Relaxed structures: YPtAuAg

A uniaxial stress strained YPtAuAg along [001]. Positive strain is tensile. The atoms and the rest of the lattice relaxed, so that the only stress is the imposed one.

YPtAuAg (I-4m2), relaxed in PBEsol (our DFT code):
{"group": "I-4m2", "cell": {"a": 4.142, "c": 8.461}, "sites": [["Ag", "2b", 0, 0, 0.5], ["Au", "2c", 0, 0.5, 0.25], ["Pt", "2d", 0, 0.5, 0.75], ["Y", "2a", 0, 0, 0]]}

YPtAuAg (I-4m2), relaxed in LDA (VASP):
{"group": "I-4m2", "cell": {"a": 4.103, "c": 8.409}, "sites": [["Ag", "2b", 0, 0, 0.5], ["Au", "2c", 0, 0.5, 0.25], ["Pt", "2d", 0, 0.5, 0.75], ["Y", "2a", 0, 0, 0]]}

YPtAuAg (I-4m2), relaxed in MS-PBEl (VASP):
{"group": "I-4m2", "cell": {"a": 4.174, "c": 8.503}, "sites": [["Ag", "2b", 0, 0, 0.5], ["Au", "2c", 0, 0.5, 0.25], ["Pt", "2d", 0, 0.5, 0.75], ["Y", "2a", 0, 0, 0]]}

YPtAuAg (I-4m2), relaxed in r2SCAN+rVV10 (our DFT code):
{"group": "I-4m2", "cell": {"a": 4.177, "c": 8.446}, "sites": [["Ag", "2b", 0, 0, 0.5], ["Au", "2c", 0, 0.5, 0.25], ["Pt", "2d", 0, 0.5, 0.75], ["Y", "2a", 0, 0, 0]]}

YPtAuAg (I-4m2), relaxed in HSE06 (our DFT code):
{"group": "I-4m2", "cell": {"a": 4.196, "c": 8.508}, "sites": [["Ag", "2b", 0, 0, 0.5], ["Au", "2c", 0, 0.5, 0.25], ["Pt", "2d", 0, 0.5, 0.75], ["Y", "2a", 0, 0, 0]]}

YPtAuAg (I-4m2), -0.5% uniaxial strain along [001], relaxed in r2SCAN (our DFT code):
{"group": "I-4m2", "cell": {"a": 4.235, "c": 8.374}, "sites": [["Ag", "2b", 0, 0, 0.5], ["Au", "2c", 0, 0.5, 0.25], ["Pt", "2d", 0, 0.5, 0.75], ["Y", "2a", 0, 0, 0]]}

YPtAuAg (I-4m2), -0.5% uniaxial strain along [001], relaxed in PBEsol (our DFT code):
{"group": "I-4m2", "cell": {"a": 4.151, "c": 8.418}, "sites": [["Ag", "2b", 0, 0, 0.5], ["Au", "2c", 0, 0.5, 0.25], ["Pt", "2d", 0, 0.5, 0.75], ["Y", "2a", 0, 0, 0]]}

YPtAuAg (I-4m2), -0.5% uniaxial strain along [001], relaxed in LDA (VASP):
{"group": "I-4m2", "cell": {"a": 4.111, "c": 8.367}, "sites": [["Ag", "2b", 0, 0, 0.5], ["Au", "2c", 0, 0.5, 0.25], ["Pt", "2d", 0, 0.5, 0.75], ["Y", "2a", 0, 0, 0]]}

YPtAuAg (I-4m2), -0.5% uniaxial strain along [001], relaxed in MS-PBEl (VASP):
{"group": "I-4m2", "cell": {"a": 4.183, "c": 8.461}, "sites": [["Ag", "2b", 0, 0, 0.5], ["Au", "2c", 0, 0.5, 0.25], ["Pt", "2d", 0, 0.5, 0.75], ["Y", "2a", 0, 0, 0]]}

YPtAuAg (I-4m2), -0.5% uniaxial strain along [001], relaxed in r2SCAN+rVV10 (our DFT code):
{"group": "I-4m2", "cell": {"a": 4.187, "c": 8.404}, "sites": [["Ag", "2b", 0, 0, 0.5], ["Au", "2c", 0, 0.5, 0.25], ["Pt", "2d", 0, 0.5, 0.75], ["Y", "2a", 0, 0, 0]]}

YPtAuAg (I-4m2), -0.5% uniaxial strain along [001], relaxed in HSE06 (our DFT code):
{"group": "I-4m2", "cell": {"a": 4.205, "c": 8.466}, "sites": [["Ag", "2b", 0, 0, 0.5], ["Au", "2c", 0, 0.5, 0.25], ["Pt", "2d", 0, 0.5, 0.75], ["Y", "2a", 0, 0, 0]]}

YPtAuAg (I-4m2), +0.5% uniaxial strain along [001], relaxed in r2SCAN (our DFT code):
{"group": "I-4m2", "cell": {"a": 4.212, "c": 8.459}, "sites": [["Ag", "2b", 0, 0, 0.5], ["Au", "2c", 0, 0.5, 0.25], ["Pt", "2d", 0, 0.5, 0.75], ["Y", "2a", 0, 0, 0]]}

YPtAuAg (I-4m2), +0.5% uniaxial strain along [001], relaxed in PBEsol (our DFT code):
{"group": "I-4m2", "cell": {"a": 4.134, "c": 8.502}, "sites": [["Ag", "2b", 0, 0, 0.5], ["Au", "2c", 0, 0.5, 0.25], ["Pt", "2d", 0, 0.5, 0.75], ["Y", "2a", 0, 0, 0]]}

YPtAuAg (I-4m2), +0.5% uniaxial strain along [001], relaxed in LDA (VASP):
{"group": "I-4m2", "cell": {"a": 4.095, "c": 8.451}, "sites": [["Ag", "2b", 0, 0, 0.5], ["Au", "2c", 0, 0.5, 0.25], ["Pt", "2d", 0, 0.5, 0.75], ["Y", "2a", 0, 0, 0]]}

YPtAuAg (I-4m2), +0.5% uniaxial strain along [001], relaxed in MS-PBEl (VASP):
{"group": "I-4m2", "cell": {"a": 4.165, "c": 8.546}, "sites": [["Ag", "2b", 0, 0, 0.5], ["Au", "2c", 0, 0.5, 0.25], ["Pt", "2d", 0, 0.5, 0.75], ["Y", "2a", 0, 0, 0]]}

YPtAuAg (I-4m2), +0.5% uniaxial strain along [001], relaxed in r2SCAN+rVV10 (our DFT code):
{"group": "I-4m2", "cell": {"a": 4.168, "c": 8.489}, "sites": [["Ag", "2b", 0, 0, 0.5], ["Au", "2c", 0, 0.5, 0.25], ["Pt", "2d", 0, 0.5, 0.75], ["Y", "2a", 0, 0, 0]]}

YPtAuAg (I-4m2), +0.5% uniaxial strain along [001], relaxed in HSE06 (our DFT code):
{"group": "I-4m2", "cell": {"a": 4.188, "c": 8.551}, "sites": [["Ag", "2b", 0, 0, 0.5], ["Au", "2c", 0, 0.5, 0.25], ["Pt", "2d", 0, 0.5, 0.75], ["Y", "2a", 0, 0, 0]]}

YPtAuAg (I-4m2), +1% uniaxial strain along [001], relaxed in r2SCAN (our DFT code):
{"group": "I-4m2", "cell": {"a": 4.201, "c": 8.501}, "sites": [["Ag", "2b", 0, 0, 0.5], ["Au", "2c", 0, 0.5, 0.25], ["Pt", "2d", 0, 0.5, 0.75], ["Y", "2a", 0, 0, 0]]}

YPtAuAg (I-4m2), +1% uniaxial strain along [001], relaxed in PBEsol (our DFT code):
{"group": "I-4m2", "cell": {"a": 4.126, "c": 8.545}, "sites": [["Ag", "2b", 0, 0, 0.5], ["Au", "2c", 0, 0.5, 0.25], ["Pt", "2d", 0, 0.5, 0.75], ["Y", "2a", 0, 0, 0]]}

YPtAuAg (I-4m2), +1% uniaxial strain along [001], relaxed in LDA (VASP):
{"group": "I-4m2", "cell": {"a": 4.087, "c": 8.493}, "sites": [["Ag", "2b", 0, 0, 0.5], ["Au", "2c", 0, 0.5, 0.25], ["Pt", "2d", 0, 0.5, 0.75], ["Y", "2a", 0, 0, 0]]}

YPtAuAg (I-4m2), +1% uniaxial strain along [001], relaxed in MS-PBEl (VASP):
{"group": "I-4m2", "cell": {"a": 4.157, "c": 8.588}, "sites": [["Ag", "2b", 0, 0, 0.5], ["Au", "2c", 0, 0.5, 0.25], ["Pt", "2d", 0, 0.5, 0.75], ["Y", "2a", 0, 0, 0]]}

YPtAuAg (I-4m2), +1% uniaxial strain along [001], relaxed in r2SCAN+rVV10 (our DFT code):
{"group": "I-4m2", "cell": {"a": 4.159, "c": 8.531}, "sites": [["Ag", "2b", 0, 0, 0.5], ["Au", "2c", 0, 0.5, 0.25], ["Pt", "2d", 0, 0.5, 0.75], ["Y", "2a", 0, 0, 0]]}

YPtAuAg (I-4m2), +1% uniaxial strain along [001], relaxed in HSE06 (our DFT code):
{"group": "I-4m2", "cell": {"a": 4.181, "c": 8.593}, "sites": [["Ag", "2b", 0, 0, 0.5], ["Au", "2c", 0, 0.5, 0.25], ["Pt", "2d", 0, 0.5, 0.75], ["Y", "2a", 0, 0, 0]]}

YPtAuAg (I-4m2), +1% uniaxial strain along [001], other dimensions held, relaxed in r2SCAN (our DFT code):
{"group": "I-4m2", "cell": {"a": 4.222, "c": 8.501}, "sites": [["Ag", "2b", 0, 0, 0.5], ["Au", "2c", 0, 0.5, 0.25], ["Pt", "2d", 0, 0.5, 0.75], ["Y", "2a", 0, 0, 0]]}

YPtAuAg (I-4m2), +1% uniaxial strain along [001], other dimensions held, relaxed in PBEsol (our DFT code):
{"group": "I-4m2", "cell": {"a": 4.142, "c": 8.545}, "sites": [["Ag", "2b", 0, 0, 0.5], ["Au", "2c", 0, 0.5, 0.25], ["Pt", "2d", 0, 0.5, 0.75], ["Y", "2a", 0, 0, 0]]}

YPtAuAg (I-4m2), +1% uniaxial strain along [001], other dimensions held, relaxed in LDA (VASP):
{"group": "I-4m2", "cell": {"a": 4.102, "c": 8.493}, "sites": [["Ag", "2b", 0, 0, 0.5], ["Au", "2c", 0, 0.5, 0.25], ["Pt", "2d", 0, 0.5, 0.75], ["Y", "2a", 0, 0, 0]]}

YPtAuAg (I-4m2), +1% uniaxial strain along [001], other dimensions held, relaxed in MS-PBEl (VASP):
{"group": "I-4m2", "cell": {"a": 4.174, "c": 8.588}, "sites": [["Ag", "2b", 0, 0, 0.5], ["Au", "2c", 0, 0.5, 0.25], ["Pt", "2d", 0, 0.5, 0.75], ["Y", "2a", 0, 0, 0]]}

YPtAuAg (I-4m2), +1% uniaxial strain along [001], other dimensions held, relaxed in r2SCAN+rVV10 (our DFT code):
{"group": "I-4m2", "cell": {"a": 4.177, "c": 8.531}, "sites": [["Ag", "2b", 0, 0, 0.5], ["Au", "2c", 0, 0.5, 0.25], ["Pt", "2d", 0, 0.5, 0.75], ["Y", "2a", 0, 0, 0]]}

YPtAuAg (I-4m2), +1% uniaxial strain along [001], other dimensions held, relaxed in HSE06 (our DFT code):
{"group": "I-4m2", "cell": {"a": 4.196, "c": 8.593}, "sites": [["Ag", "2b", 0, 0, 0.5], ["Au", "2c", 0, 0.5, 0.25], ["Pt", "2d", 0, 0.5, 0.75], ["Y", "2a", 0, 0, 0]]}
